Relaxed structures: TaOs2In

In TaOs2In, every Os atom was replaced by Cu, Rh or Ir. Each began in the structure of TaOs2In, and the atoms and the lattice relaxed within its symmetry.

TaOs2In (Fm-3m), relaxed in PBEsol (our DFT code):
{"group": "Fm-3m", "cell": {"a": 6.345}, "sites": [["In", "4b", 0, 0, 0.5], ["Os", "8c", 0.25, 0.25, 0.25], ["Ta", "4a", 0, 0, 0]]}

TaOs2In (Fm-3m), relaxed in AM05 (Quantum ESPRESSO):
{"group": "Fm-3m", "cell": {"a": 6.332}, "sites": [["In", "4b", 0, 0, 0.5], ["Os", "8c", 0.25, 0.25, 0.25], ["Ta", "4a", 0, 0, 0]]}

TaOs2In (Fm-3m), relaxed in OFR2 (VASP):
{"group": "Fm-3m", "cell": {"a": 6.354}, "sites": [["In", "4b", 0, 0, 0.5], ["Os", "8c", 0.25, 0.25, 0.25], ["Ta", "4a", 0, 0, 0]]}

TaCu2In (Fm-3m), relaxed in OFR2 (VASP):
{"group": "Fm-3m", "cell": {"a": 6.226}, "sites": [["Cu", "8c", 0.25, 0.25, 0.25], ["In", "4b", 0, 0, 0.5], ["Ta", "4a", 0, 0, 0]]}

TaCu2In (Fm-3m), relaxed in HSE06 (our DFT code):
{"group": "Fm-3m", "cell": {"a": 6.271}, "sites": [["Cu", "8c", 0.25, 0.25, 0.25], ["In", "4b", 0, 0, 0.5], ["Ta", "4a", 0, 0, 0]]}

TaRh2In (Fm-3m), unstable to distortion according to a learned potential, relaxed in OFR2 (VASP):
{"group": "Fm-3m", "cell": {"a": 6.347}, "sites": [["In", "4b", 0, 0, 0.5], ["Rh", "8c", 0.25, 0.25, 0.25], ["Ta", "4a", 0, 0, 0]]}

TaRh2In (Fm-3m), unstable to distortion according to a learned potential, relaxed in r2SCAN (VASP):
{"group": "Fm-3m", "cell": {"a": 6.378}, "sites": [["In", "4b", 0, 0, 0.5], ["Rh", "8c", 0.25, 0.25, 0.25], ["Ta", "4a", 0, 0, 0]]}

TaRh2In (Fm-3m), unstable to distortion according to a learned potential, relaxed in HSE06 (our DFT code):
{"group": "Fm-3m", "cell": {"a": 6.353}, "sites": [["In", "4b", 0, 0, 0.5], ["Rh", "8c", 0.25, 0.25, 0.25], ["Ta", "4a", 0, 0, 0]]}

TaIr2In (Fm-3m), unstable to distortion according to a learned potential, relaxed in AM05 (Quantum ESPRESSO):
{"group": "Fm-3m", "cell": {"a": 6.38}, "sites": [["In", "4b", 0, 0, 0.5], ["Ir", "8c", 0.25, 0.25, 0.25], ["Ta", "4a", 0, 0, 0]]}

TaIr2In (Fm-3m), unstable to distortion according to a learned potential, relaxed in OFR2 (VASP):
{"group": "Fm-3m", "cell": {"a": 6.403}, "sites": [["In", "4b", 0, 0, 0.5], ["Ir", "8c", 0.25, 0.25, 0.25], ["Ta", "4a", 0, 0, 0]]}

TaIr2In (Fm-3m), unstable to distortion according to a learned potential, relaxed in r2SCAN (VASP):
{"group": "Fm-3m", "cell": {"a": 6.432}, "sites": [["In", "4b", 0, 0, 0.5], ["Ir", "8c", 0.25, 0.25, 0.25], ["Ta", "4a", 0, 0, 0]]}

TaIr2In (Fm-3m), unstable to distortion according to a learned potential, relaxed in HSE06 (our DFT code):
{"group": "Fm-3m", "cell": {"a": 6.409}, "sites": [["In", "4b", 0, 0, 0.5], ["Ir", "8c", 0.25, 0.25, 0.25], ["Ta", "4a", 0, 0, 0]]}

TaIr2In (Fm-3m), unstable to distortion according to a learned potential, relaxed in LDA (SIESTA):
{"group": "Fm-3m", "cell": {"a": 6.35}, "sites": [["In", "4b", 0, 0, 0.5], ["Ir", "8c", 0.25, 0.25, 0.25], ["Ta", "4a", 0, 0, 0]]}

TaCu2In (Fm-3m), held on the lattice of TaOs2In, relaxed in PBEsol (our DFT code):
{"group": "Fm-3m", "cell": {"a": 6.345}, "sites": [["Cu", "8c", 0.25, 0.25, 0.25], ["In", "4b", 0, 0, 0.5], ["Ta", "4a", 0, 0, 0]]}

TaCu2In (Fm-3m), held on the lattice of TaOs2In, relaxed in OFR2 (VASP):
{"group": "Fm-3m", "cell": {"a": 6.354}, "sites": [["Cu", "8c", 0.25, 0.25, 0.25], ["In", "4b", 0, 0, 0.5], ["Ta", "4a", 0, 0, 0]]}

TaCu2In (Fm-3m), held on the lattice of TaOs2In, relaxed in r2SCAN (VASP):
{"group": "Fm-3m", "cell": {"a": 6.378}, "sites": [["Cu", "8c", 0.25, 0.25, 0.25], ["In", "4b", 0, 0, 0.5], ["Ta", "4a", 0, 0, 0]]}

TaCu2In (Fm-3m), held on the lattice of TaOs2In, relaxed in HSE06 (our DFT code):
{"group": "Fm-3m", "cell": {"a": 6.355}, "sites": [["Cu", "8c", 0.25, 0.25, 0.25], ["In", "4b", 0, 0, 0.5], ["Ta", "4a", 0, 0, 0]]}
